Relaxed structures: ZrO2

In ZrO2, one Zr atom in 8 was replaced by Y or La. All runs used one cell of 24 atoms, in which the atoms and the lattice relaxed.

Y substituting for Zr in ZrO2 (P42/nmc), 1 in 8, relaxed in PBEsol (Quantum ESPRESSO):
{"group": "I-4m2", "cell": {"a": 7.258, "c": 10.31}, "sites": [["O", "8i", 0, 0.2277, 0.6481], ["O", "8i", 0, 0.2472, 0.1511], ["O", "8i", 0, 0.2567, 0.4005], ["O", "8i", 0, 0.2695, 0.8893], ["Y", "2a", 0, 0, 0], ["Zr", "2b", 0, 0, 0.5], ["Zr", "4f", 0, 0.5, 0.0014], ["Zr", "8h", 0.2485, 0.2515, 0.75]]}

La substituting for Zr in ZrO2 (P42/nmc), 1 in 8, relaxed in PBEsol (Quantum ESPRESSO):
{"group": "I-4m2", "cell": {"a": 7.298, "c": 10.481}, "sites": [["La", "2a", 0, 0, 0], ["O", "8i", 0, 0.2183, 0.6506], ["O", "8i", 0, 0.2524, 0.1544], ["O", "8i", 0, 0.2569, 0.4036], ["O", "8i", 0, 0.2813, 0.8846], ["Zr", "2b", 0, 0, 0.5], ["Zr", "4f", 0, 0.5, 0.0064], ["Zr", "8h", 0.2462, 0.2538, 0.75]]}
